Relaxed structures: Hf5Fe4Pd

Films of Hf5Fe4Pd with (101) faces were cut to different thicknesses. Each has the bulk's composition, and bare surfaces. Indices refer to the conventional cell of the ordered crystal (P4/mmm). On the cubic axes of the simpler crystal in which Fe and Pd aren't told apart, (101) is of the type {510}. The in-plane lattice was held at the bulk's, and all atoms relaxed.

Hf5Fe4Pd (P4/mmm), relaxed in r2SCAN:
{"group": "P4/mmm", "cell": {"a": 3.1, "c": 16.419}, "sites": [["Fe", "2h", 0.5, 0.5, 0.0958], ["Fe", "2h", 0.5, 0.5, 0.2885], ["Hf", "1a", 0, 0, 0], ["Hf", "2g", 0, 0, 0.1916], ["Hf", "2g", 0, 0, 0.3851], ["Pd", "1d", 0.5, 0.5, 0.5]]}

The (101) surface of Hf5Fe4Pd (P4/mmm), 6.0 Å film, relaxed in r2SCAN:
20
Lattice="16.7094 0 0 0 3.1004 0 0 0 18.4685" pbc="T T F"
Fe 1.11 1.55 6.686
Hf 9.976 0 6.802
Fe 4.41 1.55 7.224
Hf 12.969 0 7.401
Hf 16.16 0 7.662
Pd 8.043 1.55 7.865
Hf 2.564 0 8.06
Fe 11.167 1.55 8.43
Hf 5.734 0 8.576
Fe 14.275 1.55 8.974
Fe 0.705 1.55 9.495
Hf 9.245 0 9.893
Fe 3.813 1.55 10.039
Hf 12.416 0 10.409
Pd 6.937 1.55 10.603
Hf 15.529 0 10.807
Hf 2.01 0 11.068
Fe 10.569 1.55 11.244
Hf 5.004 0 11.666
Fe 13.87 1.55 11.783

The (101) surface of Hf5Fe4Pd (P4/mmm), 6.0 Å film, relaxed in PBEsol:
20
Lattice="16.5679 0 0 0 3.0778 0 0 0 18.4685" pbc="T T F"
Hf 9.874 0 6.649
Fe 1.221 1.539 6.838
Hf 12.897 0 7.307
Fe 4.58 1.539 7.549
Pd 7.718 1.539 7.493
Hf 16.081 0 7.703
Hf 2.646 0 8.227
Fe 11.047 1.539 8.22
Hf 5.813 0 8.932
Fe 14.152 1.539 8.902
Hf 9.04 0 9.537
Fe 0.701 1.539 9.566
Hf 12.206 0 10.242
Fe 3.805 1.539 10.249
Hf 15.339 0 10.766
Fe 10.273 1.539 10.919
Pd 7.134 1.539 10.976
Hf 1.955 0 11.161
Fe 13.631 1.539 11.63
Hf 4.979 0 11.819

The (101) surface of Hf5Fe4Pd (P4/mmm), 9.1 Å film, relaxed in r2SCAN:
30
Lattice="16.7094 0 0 0 3.1004 0 0 0 21.4927" pbc="T T F"
Hf 9.997 0 6.697
Fe 1.194 1.55 6.731
Hf 13.01 0 7.278
Fe 4.443 1.55 7.345
Hf 16.198 0 7.611
Pd 8.015 1.55 7.811
Hf 2.579 0 8.179
Fe 11.225 1.55 8.343
Hf 5.736 0 8.718
Fe 14.248 1.55 8.913
Fe 0.638 1.55 9.484
Hf 9.34 0 9.711
Fe 3.817 1.55 10.104
Hf 12.461 0 10.292
Hf 15.556 0 10.746
Pd 7.201 1.55 10.746
Hf 1.942 0 11.201
Fe 10.586 1.55 11.388
Hf 5.063 0 11.782
Fe 13.765 1.55 12.009
Fe 0.155 1.55 12.58
Hf 8.667 0 12.775
Fe 3.178 1.55 13.15
Hf 11.824 0 13.314
Pd 6.388 1.55 13.682
Hf 14.914 0 13.882
Fe 9.96 1.55 14.148
Hf 1.393 0 14.215
Hf 4.406 0 14.795
Fe 13.209 1.55 14.762

The (101) surface of Hf5Fe4Pd (P4/mmm), 9.1 Å film, relaxed in PBEsol:
30
Lattice="16.5679 0 0 0 3.0778 0 0 0 21.4927" pbc="T T F"
Hf 9.939 0 6.712
Fe 1.217 1.539 6.818
Hf 12.932 0 7.274
Fe 4.407 1.539 7.452
Hf 16.067 0 7.649
Pd 7.907 1.539 7.774
Hf 2.566 0 8.265
Fe 11.144 1.539 8.309
Hf 5.72 0 8.774
Fe 14.144 1.539 8.905
Fe 0.64 1.539 9.519
Hf 9.251 0 9.664
Fe 3.813 1.539 10.168
Hf 12.351 0 10.252
Hf 15.424 0 10.746
Pd 7.14 1.539 10.746
Hf 1.93 0 11.24
Fe 10.468 1.539 11.325
Hf 5.03 0 11.829
Fe 13.641 1.539 11.974
Fe 0.137 1.539 12.588
Hf 8.561 0 12.719
Hf 11.715 0 13.228
Fe 3.137 1.539 13.184
Pd 6.374 1.539 13.718
Hf 14.782 0 13.844
Fe 9.874 1.539 14.041
Hf 1.349 0 14.218
Fe 13.064 1.539 14.675
Hf 4.342 0 14.781

The (101) surface of Hf5Fe4Pd (P4/mmm), 12.1 Å film, relaxed in r2SCAN:
40
Lattice="16.7094 0 0 0 3.1004 0 0 0 24.5168" pbc="T T F"
Hf 10.004 0 6.682
Fe 1.247 1.55 6.738
Hf 13.036 0 7.218
Fe 4.453 1.55 7.365
Hf 16.236 0 7.58
Pd 7.986 1.55 7.787
Hf 2.602 0 8.218
Fe 11.238 1.55 8.317
Hf 5.739 0 8.752
Fe 14.255 1.55 8.861
Fe 0.655 1.55 9.483
Hf 9.337 0 9.652
Fe 3.85 1.55 10.139
Hf 12.484 0 10.229
Hf 15.571 0 10.701
Pd 7.122 1.55 10.751
Hf 1.951 0 11.25
Fe 10.646 1.55 11.391
Hf 5.05 0 11.873
Fe 13.737 1.55 11.994
Fe 0.089 1.55 12.523
Hf 8.776 0 12.643
Fe 3.181 1.55 13.126
Hf 11.876 0 13.266
Hf 14.964 0 13.815
Pd 6.704 1.55 13.766
Hf 1.342 0 14.288
Fe 9.977 1.55 14.378
Hf 4.49 0 14.865
Fe 13.171 1.55 15.034
Fe 16.281 1.55 15.656
Hf 8.088 0 15.765
Fe 2.589 1.55 16.2
Hf 11.224 0 16.299
Pd 5.841 1.55 16.73
Hf 14.3 0 16.936
Fe 9.374 1.55 17.151
Hf 0.79 0 17.299
Hf 3.822 0 17.835
Fe 12.58 1.55 17.779

The (101) surface of Hf5Fe4Pd (P4/mmm), 12.1 Å film, relaxed in PBEsol:
40
Lattice="16.5679 0 0 0 3.0778 0 0 0 24.5168" pbc="T T F"
Hf 9.946 0 6.709
Fe 1.248 1.539 6.823
Hf 12.945 0 7.232
Fe 4.424 1.539 7.466
Hf 16.088 0 7.624
Pd 7.895 1.539 7.777
Hf 2.581 0 8.289
Fe 11.148 1.539 8.315
Hf 5.725 0 8.809
Fe 14.148 1.539 8.869
Fe 0.649 1.539 9.519
Hf 9.264 0 9.633
Hf 12.377 0 10.219
Fe 3.819 1.539 10.18
Hf 15.44 0 10.714
Pd 7.129 1.539 10.788
Hf 1.932 0 11.283
Fe 10.546 1.539 11.37
Hf 5.006 0 11.869
Fe 13.621 1.539 11.984
Fe 0.089 1.539 12.533
Hf 8.703 0 12.648
Fe 3.164 1.539 13.147
Hf 11.778 0 13.234
Pd 6.58 1.539 13.729
Hf 14.837 0 13.802
Hf 1.332 0 14.297
Fe 9.89 1.539 14.336
Hf 4.446 0 14.884
Fe 13.06 1.539 14.997
Fe 16.129 1.539 15.647
Hf 7.984 0 15.708
Hf 11.128 0 16.228
Fe 2.562 1.539 16.202
Pd 5.814 1.539 16.74
Hf 14.189 0 16.893
Fe 9.285 1.539 17.05
Hf 0.764 0 17.284
Fe 12.461 1.539 17.694
Hf 3.763 0 17.808
